Relaxed structures: PbCdSe2

In PbCdSe2, one Pb atom in 7 was replaced by Ag, In or Bi. All runs used one cell of 28 atoms, in which the atoms and the lattice relaxed.

Ag substituting for Pb in PbCdSe2 (R-3m), 1 in 7, relaxed in PBEsol (VASP):
{"group": "R-3", "cell": {"a": 10.872, "c": 20.122}, "sites": [["Ag", "3b", 0, 0, 0.5], ["Cd", "3a", 0, 0, 0], ["Cd", "18f", 0.0389, 0.2385, 0.6691], ["Pb", "18f", 0.0551, 0.2444, 0.167], ["Se", "6c", 0, 0, 0.257], ["Se", "18f", 0.0413, 0.2247, 0.4103], ["Se", "18f", 0.0509, 0.2391, 0.9243]]}

In substituting for Pb in PbCdSe2 (R-3m), 1 in 7, relaxed in PBEsol (VASP):
{"group": "R-3", "cell": {"a": 10.956, "c": 20.181}, "sites": [["Cd", "3b", 0, 0, 0.5], ["Cd", "18f", 0.0447, 0.8071, 0.1676], ["In", "3a", 0, 0, 0], ["Pb", "18f", 0.0487, 0.8091, 0.666], ["Se", "6c", 0, 0, 0.2431], ["Se", "18f", 0.047, 0.8152, 0.9097], ["Se", "18f", 0.049, 0.8093, 0.4256]]}

Bi substituting for Pb in PbCdSe2 (R-3m), 1 in 7, relaxed in PBEsol (VASP):
{"group": "R-3", "cell": {"a": 10.984, "c": 20.27}, "sites": [["Bi", "3b", 0, 0, 0.5], ["Cd", "3a", 0, 0, 0], ["Cd", "18f", 0.0487, 0.2383, 0.6669], ["Pb", "18f", 0.0461, 0.2366, 0.1662], ["Se", "6c", 0, 0, 0.2575], ["Se", "18f", 0.0484, 0.2397, 0.9255], ["Se", "18f", 0.0488, 0.2335, 0.4104]]}
